Relaxed structures: TeO3

In TeO3, every Te atom was replaced by S or W. Each began in the structure of TeO3, and the atoms and the lattice relaxed within its symmetry.

SO3 (R-3c), unstable to distortion according to a learned potential, relaxed in PBE (VASP):
{"group": "R-3c", "cell": {"a": 4.421, "c": 11.481}, "sites": [["O", "18e", 0, 0.3674, 0.75], ["S", "6b", 0, 0, 0]]}

WO3 (R-3c), held on the lattice of TeO3, relaxed in PBE (VASP):
{"group": "R-3c", "cell": {"a": 5.05, "c": 13.229}, "sites": [["O", "18e", 0, 0.3919, 0.75], ["W", "6b", 0, 0, 0]]}
